Mg2LuB6 (Cmmm)

Mg2LuB6 was modelled from Mg2ScB6 (Cmmm; itself made from MgB2 by substitution) by replacing Sc by Lu.

We optimised the atoms and lattice with plane-wave PBEsol in VASP, keeping the symmetry. For comparison we relaxed it with the machine-learned potential SevenNet-l3i5.

Computing times, on virtual CPUs of a shared server
Method | k-points | One run
PBEsol (VASP) | 10×9×10 | 3.2 min on 1 CPU
SevenNet-l3i5 | n/a | 1.4 s on 1 CPU
One run is the wall time to compute the 9-atom cell from scratch, at fixed geometry with those k-points, plus any analysis of its bands, orbitals and charges, which differs between methods.

The density of states is a broadened average over interpolated bands, and can be 20% or more from the value at the Fermi level itself.

Property | PBEsol | SevenNet-l3i5
Formation energy (eV/atom) | −0.350 | −0.319
Volume per atom (Å³) | 10.02 | 10.23
Bulk modulus (GPa) | n/a | 156
Density of states at E_F (states/eV per atom) | 0.19 | n/a

It has no band gap in PBEsol, and the states at the Fermi level are mainly B p and Lu d.

At 0 K, SevenNet-l3i5 finds no imaginary vibration in a supercell of 72 atoms.

The crystal is orthorhombic, Cmmm (No. 65), with a = 3.127 Å, b = 16.093 Å, c = 3.583 Å. Its sites are B 4j (0, 0.2229, 1/2), 4j (0, 0.4422, 1/2), 4j (0, 0.1133, 1/2); Mg 4i (0, 0.3314, 0); Lu 2a (0, 0, 0).